Relaxed structures: ScAlO3

In ScAlO3, one Sc atom in 8 was replaced by Ga, Y or Hf. All runs used one cell of 40 atoms, in which the atoms and the lattice relaxed.

Ga substituting for Sc in ScAlO3 (Pnma), 1 in 8, relaxed in PBEsol (VASP):
40
Lattice="-4.9621 0 5.2226 -4.902 0 -5.1658 0 -7.212 0" pbc="T T T"
Sc -4.767 -1.803 -4.817
O -5.86 -6.743 -4.124
O -5.86 -4.075 -4.124
O -5.518 -1.803 -2.8
Al -4.902 -7.189 -2.568
Al -4.902 -3.629 -2.568
Ga -7.351 -1.803 -2.369
O -4.276 -5.409 -2.325
Sc -2.56 -1.803 -2.197
O -1.545 -6.771 -1.583
O -1.545 -4.047 -1.583
O -6.412 -6.722 -1.534
O -6.412 -4.096 -1.534
O -3.985 -3.146 -0.96
O -3.985 -0.46 -0.96
O -6.885 -1.803 -0.403
Sc -5.059 -5.409 -0.325
O -1.854 -1.803 -0.196
Al -7.421 -7.209 -0.008
Al -2.454 -7.208 0.029
Al -7.421 -3.609 -0.008
Al -2.454 -3.61 0.029
O -7.971 -5.409 0.279
O -3.086 -5.409 0.277
Sc -4.885 -1.803 0.368
O -5.862 -6.823 1.023
O -5.862 -3.995 1.023
O -8.343 -3.142 1.634
O -8.343 -0.464 1.634
O -3.362 -3.124 1.694
O -3.362 -0.482 1.694
Sc -7.288 -5.409 2.274
Sc -2.378 -5.409 2.268
O -5.567 -1.803 2.374
Al -4.949 -3.585 2.65
Al -4.949 -0.021 2.65
O -4.38 -5.409 2.826
O -4.109 -3.249 4.272
O -4.109 -0.357 4.272
Sc -5.053 -5.409 4.854

Y substituting for Sc in ScAlO3 (Pnma), 1 in 8, relaxed in PBEsol (VASP):
40
Lattice="-4.9505 0 5.2398 -4.9627 0 -5.2514 0 -7.2287 0" pbc="T T T"
Sc -4.854 -1.807 -4.896
O -5.925 -6.78 -4.219
O -5.925 -4.063 -4.219
O -5.432 -1.807 -2.879
Al -4.932 -7.216 -2.633
Al -4.932 -3.628 -2.633
O -4.357 -5.422 -2.387
Y -7.521 -1.807 -2.295
Sc -2.599 -1.807 -2.265
O -6.488 -6.791 -1.614
O -1.534 -6.775 -1.604
O -6.488 -4.052 -1.614
O -1.534 -4.068 -1.604
O -4.005 -3.166 -1.035
O -4.005 -0.448 -1.035
Sc -5.059 -5.422 -0.363
O -6.825 -1.807 -0.165
O -1.883 -1.807 -0.219
Al -7.436 -7.216 0.012
Al -2.487 -7.215 -0.02
Al -7.436 -3.627 0.012
Al -2.487 -3.628 -0.02
O -8.044 -5.422 0.227
O -3.076 -5.422 0.215
Sc -4.843 -1.807 0.359
O -5.918 -6.757 1.017
O -5.918 -4.086 1.017
O -3.486 -3.217 1.54
O -3.486 -0.397 1.54
O -8.356 -3.193 1.602
O -8.356 -0.421 1.602
Sc -7.327 -5.422 2.244
Sc -2.369 -5.422 2.244
O -5.542 -1.807 2.399
Al -4.974 -7.212 2.612
Al -4.974 -3.631 2.612
O -4.35 -5.422 2.861
O -4.024 -3.198 4.248
O -4.024 -0.417 4.248
Sc -5.053 -5.422 4.876

Hf substituting for Sc in ScAlO3 (Pnma), 1 in 8, spin-polarized, relaxed in PBEsol (VASP):
40
Lattice="-4.9377 0 5.2632 -4.9407 0 -5.2661 0 -7.1691 0" pbc="T T T"
Sc -4.859 -1.792 -4.883
O -5.864 -6.754 -4.261
O -5.864 -4 -4.261
O -5.557 -1.792 -2.846
Al -4.933 -7.16 -2.634
Al -4.933 -3.594 -2.634
O -4.39 -5.377 -2.397
Sc -2.549 -1.792 -2.255
Hf -7.525 -1.792 -2.224
O -6.504 -6.786 -1.64
O -1.525 -6.739 -1.614
O -6.504 -3.968 -1.64
O -1.525 -4.014 -1.614
O -4.007 -3.163 -1.013
O -4.007 -0.421 -1.013
Sc -5.004 -5.377 -0.368
O -6.838 -1.792 -0.234
O -1.902 -1.792 -0.232
Al -7.411 -7.15 0.024
Al -7.411 -3.604 0.024
Al -2.461 -3.583 -0.012
Al -2.461 -0.001 -0.012
O -8.002 -5.377 0.229
O -3.03 -5.377 0.245
Sc -4.843 -1.792 0.366
O -5.872 -6.738 1.011
O -5.872 -4.016 1.011
O -8.352 -3.147 1.616
O -3.387 -3.138 1.631
O -8.352 -0.438 1.616
O -3.387 -0.446 1.631
Sc -7.327 -5.377 2.265
Sc -2.368 -5.377 2.255
O -5.5 -1.792 2.389
Al -4.955 -7.155 2.62
Al -4.955 -3.599 2.62
O -4.352 -5.377 2.868
O -3.963 -3.111 4.211
O -3.963 -0.474 4.211
Sc -5.054 -5.377 4.889
